Relaxed structures: Pd7Te

In Pd7Te, every Pd atom was replaced by Cu or Pt. Each began in the structure of Pd7Te, and the atoms and the lattice relaxed within its symmetry.

Pd7Te (Fm-3m), relaxed in PBEsol (our DFT code):
{"group": "Fm-3m", "cell": {"a": 7.879}, "sites": [["Pd", "4a", 0, 0, 0], ["Pd", "24d", 0, 0.25, 0.25], ["Te", "4b", 0, 0, 0.5]]}

Pd7Te (Fm-3m), relaxed in optB88-vdW (VASP):
{"group": "Fm-3m", "cell": {"a": 8.015}, "sites": [["Pd", "4a", 0, 0, 0], ["Pd", "24d", 0, 0.25, 0.25], ["Te", "4b", 0, 0, 0.5]]}

Pd7Te (Fm-3m), relaxed in vdW-DF3-opt1 (Quantum ESPRESSO):
{"group": "Fm-3m", "cell": {"a": 7.938}, "sites": [["Pd", "4a", 0, 0, 0], ["Pd", "24d", 0, 0.25, 0.25], ["Te", "4b", 0, 0, 0.5]]}

Cu7Te (Fm-3m), relaxed in optB88-vdW (VASP):
{"group": "Fm-3m", "cell": {"a": 7.609}, "sites": [["Cu", "4a", 0, 0, 0], ["Cu", "24d", 0, 0.25, 0.25], ["Te", "4b", 0, 0, 0.5]]}

Cu7Te (Fm-3m), relaxed in vdW-DF3-opt1 (Quantum ESPRESSO):
{"group": "Fm-3m", "cell": {"a": 7.475}, "sites": [["Cu", "4a", 0, 0, 0], ["Cu", "24d", 0, 0.25, 0.25], ["Te", "4b", 0, 0, 0.5]]}

Cu7Te (Fm-3m), relaxed in r2SCAN (our DFT code):
{"group": "Fm-3m", "cell": {"a": 7.485}, "sites": [["Cu", "4a", 0, 0, 0], ["Cu", "24d", 0, 0.25, 0.25], ["Te", "4b", 0, 0, 0.5]]}

Pt7Te (Fm-3m), relaxed in optB88-vdW (VASP):
{"group": "Fm-3m", "cell": {"a": 8.104}, "sites": [["Pt", "4a", 0, 0, 0], ["Pt", "24d", 0, 0.25, 0.25], ["Te", "4b", 0, 0, 0.5]]}

Pt7Te (Fm-3m), relaxed in vdW-DF3-opt1 (Quantum ESPRESSO):
{"group": "Fm-3m", "cell": {"a": 8.014}, "sites": [["Pt", "4a", 0, 0, 0], ["Pt", "24d", 0, 0.25, 0.25], ["Te", "4b", 0, 0, 0.5]]}

Pt7Te (Fm-3m), relaxed in r2SCAN (our DFT code):
{"group": "Fm-3m", "cell": {"a": 8.016}, "sites": [["Pt", "4a", 0, 0, 0], ["Pt", "24d", 0, 0.25, 0.25], ["Te", "4b", 0, 0, 0.5]]}

Cu7Te (Fm-3m), held on the lattice of Pd7Te, relaxed in PBEsol (our DFT code):
{"group": "Fm-3m", "cell": {"a": 7.879}, "sites": [["Cu", "4a", 0, 0, 0], ["Cu", "24d", 0, 0.25, 0.25], ["Te", "4b", 0, 0, 0.5]]}

Cu7Te (Fm-3m), held on the lattice of Pd7Te, relaxed in optB88-vdW (VASP):
{"group": "Fm-3m", "cell": {"a": 8.015}, "sites": [["Cu", "4a", 0, 0, 0], ["Cu", "24d", 0, 0.25, 0.25], ["Te", "4b", 0, 0, 0.5]]}

Cu7Te (Fm-3m), held on the lattice of Pd7Te, relaxed in vdW-DF3-opt1 (Quantum ESPRESSO):
{"group": "Fm-3m", "cell": {"a": 7.938}, "sites": [["Cu", "4a", 0, 0, 0], ["Cu", "24d", 0, 0.25, 0.25], ["Te", "4b", 0, 0, 0.5]]}

Cu7Te (Fm-3m), held on the lattice of Pd7Te, relaxed in r2SCAN (our DFT code):
{"group": "Fm-3m", "cell": {"a": 7.947}, "sites": [["Cu", "4a", 0, 0, 0], ["Cu", "24d", 0, 0.25, 0.25], ["Te", "4b", 0, 0, 0.5]]}
